Relaxed structures: KNa4Cl5

One point defect at a time was put into KNa4Cl5: Na vacancy (site 1 of 2); Cl vacancy (site 3 of 3); H interstitial. The perfect cell has 30 atoms. Its lattice was held, and the atoms relaxed.

KNa4Cl5 (Immm), relaxed in PBEsol (VASP):
{"group": "Immm", "cell": {"a": 4.03, "b": 5.809, "c": 20.324}, "sites": [["Cl", "2d", 0, 0.5, 0], ["Cl", "4j", 0, 0.5, 0.1988], ["Cl", "4j", 0, 0.5, 0.3886], ["K", "2a", 0, 0, 0], ["Na", "4i", 0, 0, 0.2047], ["Na", "4i", 0, 0, 0.3967]]}

A neutral Na vacancy (site 1 of 2) in KNa4Cl5 (Immm), 30-atom cell, spin-polarized, relaxed in PBEsol (VASP):
29
Lattice="4.0304 5.8091 0 8.0609 -5.8091 0 -2.0152 -2.9046 -10.162" pbc="T T T"
K 1.954 -2.875 -10.115
K 6.107 -2.935 -10.115
K 2.015 2.905 -10.063
Na 4.091 -5.713 -8.117
Na 3.97 -0.096 -8.117
Cl 4.03 -2.905 -7.904
Cl -0.003 -3.183 -7.818
Cl 8.064 -2.626 -7.818
Cl 6.046 0 -6.132
Cl 5.969 -5.789 -6.03
Na 2.009 -2.866 -6.009
Na 6.052 -2.943 -6.009
Cl 2.091 -0.02 -6.03
Na 2.015 2.905 -5.987
Na 0 0 -4.196
Cl 4.03 -2.905 -4.066
Cl 8.052 -2.915 -4.05
Na 4.056 0.026 -4.126
Na 8.035 -0.026 -4.126
Cl 4.039 2.915 -4.05
Cl 2.002 0.026 -2.257
Cl 10.089 -0.026 -2.257
Cl 6.046 0 -2.233
Na 6.002 -2.912 -2.126
Na 2.015 2.905 -2.059
Na 6.089 2.912 -2.126
Cl 7.901 -2.915 -0.199
Cl 4.19 2.915 -0.199
Cl 4.03 -2.905 -0.031

A neutral Cl vacancy (site 3 of 3) in KNa4Cl5 (Immm), 30-atom cell, spin-polarized, relaxed in PBEsol (VASP):
{"group": "C2/m", "cell": {"a": 7.07, "b": 20.324, "c": 9.936, "beta": 91.03}, "sites": [["Cl", "4g", 0, 0.1116, 0], ["Cl", "4g", 0, 0.301, 0], ["Cl", "4i", 0.1562, 0, 0.6699], ["Cl", "8j", 0.1638, 0.1997, 0.665], ["Cl", "8j", 0.1646, 0.3889, 0.6671], ["K", "2d", 0, 0.5, 0.5], ["K", "4i", 0.1886, 0, 0.1553], ["Na", "4h", 0, 0.1021, 0.5], ["Na", "4h", 0, 0.2957, 0.5], ["Na", "8j", 0.1685, 0.2045, 0.1668], ["Na", "8j", 0.1747, 0.3943, 0.1717]]}

A neutral H interstitial in KNa4Cl5 (Immm), 30-atom cell, spin-polarized, relaxed in PBEsol (VASP):
31
Lattice="4.0304 5.8091 0 8.0609 -5.8091 0 -2.0152 -2.9046 -10.162" pbc="T T T"
Na 3.988 -5.761 -8.053
Na 7.976 -5.756 -8.05
Na 3.965 0.055 -8.028
Cl 7.995 -2.854 -7.891
Cl -0.068 -2.829 -7.871
Cl 3.969 -2.829 -7.901
Cl 5.975 -5.745 -6.113
Cl 1.949 0.062 -6.118
Cl 5.988 0.068 -6.119
Na 1.955 -2.837 -6
Na 5.982 -2.84 -6.005
Na 10.006 -2.847 -5.997
Na 7.991 -5.752 -4.165
Na 3.971 0.068 -4.162
Na 7.997 0.065 -4.157
Cl 3.973 -2.837 -4.043
Cl 7.99 -2.84 -4.049
Cl 3.964 2.966 -4.044
Cl 1.948 0.075 -2.291
Cl 5.984 0.076 -2.261
Cl 10.011 0.051 -2.271
Na 6.003 -2.857 -2.109
Na 9.991 -2.851 -2.112
Na 5.98 2.96 -2.134
Cl 4.089 -2.884 0
Cl 7.993 -2.861 0
K 3.962 0.032 0
K 8.001 0.033 0
K 12.023 0.046 0
Cl 3.848 2.929 0
H 5.969 4.126 0
